Relaxed structures: InAl3O6

Biaxial strain was applied to InAl3O6 in the (0001) plane. Positive strain is tensile. Indices refer to the conventional cell of the ordered crystal (R3). The atoms and the rest of the lattice relaxed, so that the only stress is the imposed one.

InAl3O6 (R3), +0.8% biaxial strain in the (0001) plane, relaxed in PBEsol (VASP):
{"group": "R3", "cell": {"a": 5.005, "c": 13.254}, "sites": [["Al", "3a", 0, 0, 0.3475], ["Al", "3a", 0, 0, 0.6487], ["Al", "3a", 0, 0, 0.8553], ["In", "3a", 0, 0, 0.132], ["O", "9b", 0.0215, 0.6781, 0.9229], ["O", "9b", 0.0718, 0.3581, 0.416]]}

InAl3O6 (R3), +1.6% biaxial strain in the (0001) plane, relaxed in PBEsol (VASP):
{"group": "R3", "cell": {"a": 5.045, "c": 13.19}, "sites": [["Al", "3a", 0, 0, 0.348], ["Al", "3a", 0, 0, 0.6484], ["Al", "3a", 0, 0, 0.8555], ["In", "3a", 0, 0, 0.1314], ["O", "9b", 0.0219, 0.6784, 0.9229], ["O", "9b", 0.0715, 0.3588, 0.416]]}
